Computed properties of MgAs2O6 (P-31m)

The starting structure is a calculated one, made by putting other elements into a structure from the Materials Project or the Crystallography Open Database and relaxing it with the learned potential PET-OMat.

VASP relaxed the cell in r2SCAN, with PBE PAW potentials (O, Mg, As), a 520 eV cutoff, Gaussian smearing of 0.02 eV. That geometry also served for the hybrid HSE06 (VASP).

Computing times, on virtual CPUs of a shared Intel Xeon server
Method | k-points | One run
r2SCAN (VASP) | 6×6×6 | 1.7 min on 1 CPU
r2SCAN+D4 (VASP) | 6×6×6 | 2.7 min on 1 CPU
HSE12s (VASP) | 4×4×3 | 5.1 min on 2 CPUs
HSE06 (VASP) | 4×4×3 | 4.8 min on 2 CPUs
HSE06+BSE (VASP) | 9×9×8 | 59 min on 16 CPUs
One run is the wall time to compute the 9-atom cell from scratch, at fixed geometry with those k-points, plus any analysis of its bands, orbitals and charges, which differs between methods. The time of a method with +BSE in its name includes its semilocal bands and screening, but not the run whose gap it borrows.

For the thermal conductivity, force constants were fitted to randomly displaced supercells, with k-meshes of their own, for the phonons' Boltzmann equation with three-phonon, four-phonon and isotope scattering. The crystal is perfect, ordered and at its 0 K volume, and conduction and scattering by electrons are left out. With r2SCAN or PBEsol, half of about 90 measured crystals came within a fifth and nine in ten within a factor of 2, not counting the softest and most anharmonic, for which no value is given. Where no program gave Born charges under r2SCAN, PBEsol's were used, which in eleven tests changed a value by up to 4%. A learned potential lacks long-range dipole forces, and is typically 10 to 25% from DFT.

data_MgAs2O6
_symmetry_space_group_name_H-M 'P-31m'
_symmetry_Int_Tables_number 162
_cell_length_a 4.774
_cell_length_b 4.774
_cell_length_c 4.532
_cell_angle_alpha 90
_cell_angle_beta 90
_cell_angle_gamma 120
loop_
_atom_site_label
_atom_site_fract_x
_atom_site_fract_y
_atom_site_fract_z
O1 0 0.3623 0.2766
Mg1 0 0 0
As1 0.3333 0.6667 0.5

Method | Band gap (eV) | Formation energy (eV/atom) | Volume per atom (Å³) | Mean lattice thermal conductivity at 300 K (W/(m K))
r2SCAN | 3.96 | −1.824 | 9.94 | 20.2
HSE06 | 5.21 | n/a | n/a | n/a

In r2SCAN the gap is indirect; the valence edge is mainly O p; the conduction edge is mainly As s, O s and O p. Local-orbital LDA in the program SIESTA disagrees on the band gap, giving 2.62 eV. Excitons were added by the Bethe-Salpeter equation (HSE06+BSE, in VASP), on PBEsol bands moved rigidly to the gap of HSE06. The equation's k-mesh and limited bands can put its refractive index 5% off, or 10% near the absorption edge. HSE06's gap is often 1 to 3 eV too narrow in a wide-gap crystal, and about 1 eV in a thin film, which puts the excitons too low by as much, and an index up to 15% too high. In HSE06+BSE, the mean refractive index at 589 nm is 1.92.

At 0 K, r2SCAN finds no imaginary vibration at the zone centre.